Relaxed structures: Ca3Ga

Hydrostatic pressure was applied to Ca3Ga. The atoms and the lattice relaxed at each pressure.

Ca3Ga (Fm-3m), unstable to distortion according to a learned potential, relaxed in r2SCAN (VASP):
{"group": "Fm-3m", "cell": {"a": 7.856}, "sites": [["Ca", "4b", 0, 0, 0.5], ["Ca", "8c", 0.25, 0.25, 0.25], ["Ga", "4a", 0, 0, 0]]}

Ca3Ga (Fm-3m), unstable to distortion according to a learned potential, relaxed in BLYP (VASP):
{"group": "Fm-3m", "cell": {"a": 7.948}, "sites": [["Ca", "4b", 0, 0, 0.5], ["Ca", "8c", 0.25, 0.25, 0.25], ["Ga", "4a", 0, 0, 0]]}

Ca3Ga (Fm-3m), unstable to distortion according to a learned potential, relaxed in r2SCAN+D4 (VASP):
{"group": "Fm-3m", "cell": {"a": 7.828}, "sites": [["Ca", "4b", 0, 0, 0.5], ["Ca", "8c", 0.25, 0.25, 0.25], ["Ga", "4a", 0, 0, 0]]}

Ca3Ga (Fm-3m), unstable to distortion according to a learned potential, relaxed in LDA (CP2K):
{"group": "Fm-3m", "cell": {"a": 7.681}, "sites": [["Ca", "4b", 0, 0, 0.5], ["Ca", "8c", 0.25, 0.25, 0.25], ["Ga", "4a", 0, 0, 0]]}

Ca3Ga (Fm-3m), at 2 GPa, relaxed in r2SCAN (VASP):
{"group": "Fm-3m", "cell": {"a": 7.677}, "sites": [["Ca", "4b", 0, 0, 0.5], ["Ca", "8c", 0.25, 0.25, 0.25], ["Ga", "4a", 0, 0, 0]]}

Ca3Ga (Fm-3m), at 2 GPa, relaxed in PBEsol (Quantum ESPRESSO):
{"group": "Fm-3m", "cell": {"a": 7.576}, "sites": [["Ca", "4b", 0, 0, 0.5], ["Ca", "8c", 0.25, 0.25, 0.25], ["Ga", "4a", 0, 0, 0]]}

Ca3Ga (Fm-3m), at 2 GPa, relaxed in BLYP (VASP):
{"group": "Fm-3m", "cell": {"a": 7.743}, "sites": [["Ca", "4b", 0, 0, 0.5], ["Ca", "8c", 0.25, 0.25, 0.25], ["Ga", "4a", 0, 0, 0]]}

Ca3Ga (Fm-3m), at 2 GPa, relaxed in r2SCAN+D4 (VASP):
{"group": "Fm-3m", "cell": {"a": 7.655}, "sites": [["Ca", "4b", 0, 0, 0.5], ["Ca", "8c", 0.25, 0.25, 0.25], ["Ga", "4a", 0, 0, 0]]}

Ca3Ga (Fm-3m), at 2 GPa, relaxed in LDA (CP2K):
{"group": "Fm-3m", "cell": {"a": 7.511}, "sites": [["Ca", "4b", 0, 0, 0.5], ["Ca", "8c", 0.25, 0.25, 0.25], ["Ga", "4a", 0, 0, 0]]}

Ca3Ga (Fm-3m), at 4 GPa, relaxed in r2SCAN (VASP):
{"group": "Fm-3m", "cell": {"a": 7.535}, "sites": [["Ca", "4b", 0, 0, 0.5], ["Ca", "8c", 0.25, 0.25, 0.25], ["Ga", "4a", 0, 0, 0]]}

Ca3Ga (Fm-3m), at 4 GPa, relaxed in PBEsol (Quantum ESPRESSO):
{"group": "Fm-3m", "cell": {"a": 7.44}, "sites": [["Ca", "4b", 0, 0, 0.5], ["Ca", "8c", 0.25, 0.25, 0.25], ["Ga", "4a", 0, 0, 0]]}

Ca3Ga (Fm-3m), at 4 GPa, relaxed in BLYP (VASP):
{"group": "Fm-3m", "cell": {"a": 7.59}, "sites": [["Ca", "4b", 0, 0, 0.5], ["Ca", "8c", 0.25, 0.25, 0.25], ["Ga", "4a", 0, 0, 0]]}

Ca3Ga (Fm-3m), at 4 GPa, relaxed in r2SCAN+D4 (VASP):
{"group": "Fm-3m", "cell": {"a": 7.513}, "sites": [["Ca", "4b", 0, 0, 0.5], ["Ca", "8c", 0.25, 0.25, 0.25], ["Ga", "4a", 0, 0, 0]]}

Ca3Ga (Fm-3m), at 4 GPa, relaxed in LDA (CP2K):
{"group": "Fm-3m", "cell": {"a": 7.373}, "sites": [["Ca", "4b", 0, 0, 0.5], ["Ca", "8c", 0.25, 0.25, 0.25], ["Ga", "4a", 0, 0, 0]]}

Ca3Ga (Fm-3m), at 6 GPa, relaxed in r2SCAN (VASP):
{"group": "Fm-3m", "cell": {"a": 7.417}, "sites": [["Ca", "4b", 0, 0, 0.5], ["Ca", "8c", 0.25, 0.25, 0.25], ["Ga", "4a", 0, 0, 0]]}

Ca3Ga (Fm-3m), at 6 GPa, relaxed in PBEsol (Quantum ESPRESSO):
{"group": "Fm-3m", "cell": {"a": 7.324}, "sites": [["Ca", "4b", 0, 0, 0.5], ["Ca", "8c", 0.25, 0.25, 0.25], ["Ga", "4a", 0, 0, 0]]}

Ca3Ga (Fm-3m), at 6 GPa, relaxed in BLYP (VASP):
{"group": "Fm-3m", "cell": {"a": 7.465}, "sites": [["Ca", "4b", 0, 0, 0.5], ["Ca", "8c", 0.25, 0.25, 0.25], ["Ga", "4a", 0, 0, 0]]}

Ca3Ga (Fm-3m), at 6 GPa, relaxed in r2SCAN+D4 (VASP):
{"group": "Fm-3m", "cell": {"a": 7.396}, "sites": [["Ca", "4b", 0, 0, 0.5], ["Ca", "8c", 0.25, 0.25, 0.25], ["Ga", "4a", 0, 0, 0]]}

Ca3Ga (Fm-3m), at 6 GPa, relaxed in LDA (CP2K):
{"group": "Fm-3m", "cell": {"a": 7.257}, "sites": [["Ca", "4b", 0, 0, 0.5], ["Ca", "8c", 0.25, 0.25, 0.25], ["Ga", "4a", 0, 0, 0]]}
